Relaxed structures: PtNiCu2

In PtNiCu2, every Ni atom was replaced by Rh or Ag. Each began in the structure of PtNiCu2, and the atoms and the lattice relaxed within its symmetry.

PtAgCu2 (C2/m), held on the lattice of PtNiCu2, relaxed in PBEsol (VASP):
{"group": "C2/m", "cell": {"a": 8.54, "b": 2.628, "c": 4.404, "beta": 101.38}, "sites": [["Ag", "2c", 0, 0, 0.5], ["Cu", "4i", 0.2485, 0, 0.2466], ["Pt", "2b", 0, 0.5, 0]]}
